Tetragonal FeGe2 from first principles

This crystal was modelled from FeSi2 (P4/mmm) by replacing Si by Ge.

We optimised the atoms and lattice with plane-wave PBE in VASP, keeping the symmetry. We then ran r2SCAN (GPAW) on the result. For comparison we relaxed it with the machine-learned potential MACE-MPA-0.

Computing times, on virtual CPUs of a shared server
Method | k-points | One run
PBE (VASP) | 13×13×7 | not given
r2SCAN (GPAW) | 13×13×7 | 3.3 min on 2 CPUs
MACE-MPA-0 | n/a | under 1 s on 1 CPU
One run is the wall time to compute the 3-atom cell from scratch, at fixed geometry with those k-points, plus any analysis of its bands, orbitals and charges, which differs between methods.

The density of states is a broadened average over interpolated bands, and can be 20% or more from the value at the Fermi level itself. The Fermi velocity is from interpolated bands, which at times puts it 10 to 20% too low. The spins were started parallel, and another order may lie lower.

The crystal is tetragonal (P4/mmm). Its primitive cell in JSON:
{"lattice_angstrom": [[2.8575, 0.0, 0.0], [0.0, 0.0, -2.8575], [0.0, 5.4174, 0.0]], "species": ["Ge", "Ge", "Fe"], "fractional": [[0.5, 0.5, 0.7306], [0.5, 0.5, 0.2694], [0.0, 0.0, 0.0]]}

Property | Method and value
Formation energy (eV/atom) | PBE gives −0.034, MACE-MPA-0 gives −0.039
Spin moment per atom (μB) | PBE gives 0.05, r2SCAN gives 0.57
Volume per atom (Å³) | PBE gives 14.74, MACE-MPA-0 gives 14.48
Bulk modulus (GPa) | MACE-MPA-0 gives 138
Density of states at E_F (states/eV per atom) | PBE gives 0.50, r2SCAN gives 0.44
Highest phonon at Γ (cm⁻¹) | PBE gives 289, MACE-MPA-0 gives 228
Mean Fermi velocity (10⁵ m/s) | PBE gives 2.5, r2SCAN gives 3.8

It has no band gap in PBE, and the states at the Fermi level are mainly Fe d.

A sample of this composition has been made, with a cell that fits I4/mcm (quoted by Forsyth et al., 1964).

At 0 K, PBE finds no imaginary vibration at the zone centre.